Computed properties of VMo2NbO8 (Pmmm)

This crystal was built from VW2NbO8 (Pmmm; itself made from NbO2 by substitution) by replacing W by Mo.

How was it computed?
We optimised the atoms and lattice with plane-wave r2SCAN in VASP, keeping the symmetry.

Computing times, on virtual CPUs of a shared server
Method | k-points | One run
r2SCAN (VASP) | 11×4×4 | not given
r2SCAN (GPAW) | 11×4×4 | 8.8 min on 8 CPUs
One run is the wall time to compute the 12-atom cell from scratch, at fixed geometry with those k-points, plus any analysis of its bands, orbitals and charges, which differs between methods.

The properties listed below are for a state without spin. A further run found that under PBEsol a magnetic state lies lower, so the missing moment comes from the set-up and isn't that functional's prediction. The density of states is a broadened average over interpolated bands, and can be 20% or more from the value at the Fermi level itself.

What does the calculation predict?
Formation energy (eV/atom): r2SCAN gives −2.345
Volume per atom (Å³): r2SCAN gives 10.89
Density of states within 0.4 eV of E_F (states/eV per atom): r2SCAN gives 0.59

It has no band gap in r2SCAN, and the states at the Fermi level are mainly Mo d and V d. The machine-learned potential MACE-MPA-0 has no result, as it relaxes the crystal to another structure.

Where are the atoms?
data_VMo2NbO8
_symmetry_space_group_name_H-M 'Pmmm'
_symmetry_Int_Tables_number 47
_cell_length_a 2.798
_cell_length_b 6.796
_cell_length_c 6.875
_cell_angle_alpha 90
_cell_angle_beta 90
_cell_angle_gamma 90
loop_
_atom_site_label
_atom_site_fract_x
_atom_site_fract_y
_atom_site_fract_z
O1 0 0 0.2853
O2 0.5 0.2854 0.5
O3 0 0.5 0.2119
O4 0.5 0.2048 0
V1 0 0 0
Nb1 0 0.5 0.5
Mo1 0.5 0 0.5
Mo2 0.5 0.5 0